Relaxed structures: Sr3In8Sn3

One point defect at a time was put into Sr3In8Sn3: In vacancy (5-fold site); Sn vacancy (12-fold site); Sn vacancy (10-fold site). The perfect cell has 28 atoms. Its lattice was held, and the atoms relaxed.

Sr3In8Sn3 (C2/m), relaxed in PBEsol:
{"group": "C2/m", "cell": {"a": 14.97, "b": 11.16, "c": 4.982, "beta": 109.44}, "sites": [["In", "8j", 0.1467, 0.2718, 0.1475], ["In", "8j", 0.1604, 0.1268, 0.6616], ["Sn", "2b", 0, 0.5, 0], ["Sn", "4h", 0, 0.3004, 0.5], ["Sr", "2a", 0, 0, 0], ["Sr", "4i", 0.1877, 0.5, 0.6889]]}

A neutral In vacancy (5-fold site) in Sr3In8Sn3 (C2/m), 28-atom cell, relaxed in PBEsol:
27
Lattice="-2.491 5.5798 7.0581 -2.491 -5.5798 7.0581 9.9642 0 0" pbc="T T T"
Sr 0.046 0.033 0.078
Sr 4.937 0.04 0.067
In 2.551 -1.406 2.338
In 7.395 -1.408 2.322
In 2.548 1.503 2.321
In 7.399 1.489 2.303
Sr 0.003 0.056 4.429
Sr 4.98 0.046 4.519
In 2.738 -2.839 4.907
In 2.738 2.916 4.903
In 7.207 2.907 4.916
In 7.207 -2.808 4.951
Sn 4.923 -2.42 6.92
Sn 4.945 2.541 6.908
Sn 0.107 -2.197 7.045
Sn 2.537 0.083 7.048
Sn 7.479 0.114 6.965
Sn 0.097 2.309 7.05
In -2.496 -2.536 9.063
In -2.494 2.645 9.114
In 2.49 -2.242 9.46
Sr 5.139 0.054 9.472
In 2.488 2.34 9.458
Sr -0.197 0.045 9.621
In -2.511 -1.409 11.825
In 2.497 0.073 11.812
In -2.512 1.482 11.852

A neutral Sn vacancy (12-fold site) in Sr3In8Sn3 (C2/m), 28-atom cell, relaxed in PBEsol:
{"group": "C2/m", "cell": {"a": 14.97, "b": 11.16, "c": 9.964, "beta": 109.44}, "sites": [["In", "8j", 0.1451, 0.2771, 0.5723], ["In", "8j", 0.1461, 0.2729, 0.0735], ["In", "8j", 0.1587, 0.1272, 0.8292], ["In", "8j", 0.1596, 0.1272, 0.3302], ["Sn", "2b", 0, 0.5, 0], ["Sn", "8j", 0.0002, 0.3043, 0.2619], ["Sr", "2a", 0, 0, 0], ["Sr", "2c", 0, 0, 0.5], ["Sr", "4i", 0.1895, 0.5, 0.8475], ["Sr", "4i", 0.1903, 0.5, 0.3426]]}

A neutral Sn vacancy (10-fold site) in Sr3In8Sn3 (C2/m), 28-atom cell, relaxed in PBEsol:
27
Lattice="-2.491 5.5798 7.0581 -2.491 -5.5798 7.0581 9.9642 0 0" pbc="T T T"
In 7.499 -1.34 2.273
In 2.445 1.211 2.301
In 7.507 1.547 2.316
Sr 4.982 -0.034 4.356
Sr -0.044 0.12 4.548
In 2.384 -2.438 4.729
In 7.562 -2.548 4.966
In 2.503 2.536 4.994
In 7.44 2.542 5.096
In -0.005 3.947 5.464
Sn 2.503 -0.023 7.008
Sr 2.591 -5.474 7.05
Sr 7.373 -5.474 7.066
Sn 0 -2.384 7.058
Sn 4.982 -2.164 7.058
Sn -2.503 -0.023 7.108
Sn 4.982 2.219 7.058
In 0.005 3.947 8.653
In 2.524 2.542 9.02
In -2.503 2.536 9.123
In 2.402 -2.548 9.15
In -2.384 -2.438 9.387
Sr 0.044 0.12 9.568
Sr 4.983 -0.034 9.761
In 2.465 -1.34 11.843
In -2.445 1.211 11.815
In 2.458 1.547 11.8
